Relaxed structures: AgGaBr4

In a sheet of AgGaBr4, every Ag atom was replaced by Li, Cu or Au. Each began in the structure of AgGaBr4, and the atoms and the in-plane lattice relaxed within its symmetry.

A sheet of AgGaBr4, relaxed in PBE (GPAW):
6
Lattice="7.084 0 0 0 3.8779 0 0 0 16.0358" pbc="T T F"
Br 2.507 0 6.504
Br 5.563 1.939 6.558
Ag 0 0 8.018
Ga 3.542 1.939 8.018
Br 4.577 0 9.532
Br 1.521 1.939 9.478

A sheet of LiGaBr4, relaxed in PBE (GPAW):
6
Lattice="6.6335 0 0 0 3.8306 0 0 0 15.8535" pbc="T T F"
Br 2.261 0 6.415
Br 5.338 1.915 6.492
Li 0 0 7.927
Ga 3.317 1.915 7.927
Br 4.373 0 9.439
Br 1.296 1.915 9.361

A sheet of CuGaBr4, unstable to distortion according to a learned potential, relaxed in PBE (GPAW):
6
Lattice="6.6235 0 0 0 3.8088 0 0 0 15.858" pbc="T T F"
Br 2.265 0 6.406
Br 5.398 1.904 6.536
Cu 0 0 7.929
Ga 3.312 1.904 7.929
Br 1.225 1.904 9.322
Br 4.359 0 9.452

A sheet of AuGaBr4, unstable to distortion according to a learned potential, relaxed in PBE (GPAW):
6
Lattice="7.5292 0 0 0 3.8431 0 0 0 16.1275" pbc="T T F"
Br 2.933 0 6.465
Br 5.992 1.922 6.813
Au 0 0 8.064
Ga 3.765 1.922 8.064
Br 1.537 1.922 9.315
Br 4.596 0 9.663

A sheet of AuGaBr4, held on the lattice of AgGaBr4, relaxed in PBE (GPAW):
6
Lattice="7.0841 0 0 0 3.8782 0 0 0 16.0358" pbc="T T F"
Br 2.619 0 6.457
Br 5.639 1.939 6.624
Au 0 0 8.018
Ga 3.542 1.939 8.018
Br 1.445 1.939 9.412
Br 4.465 0 9.579
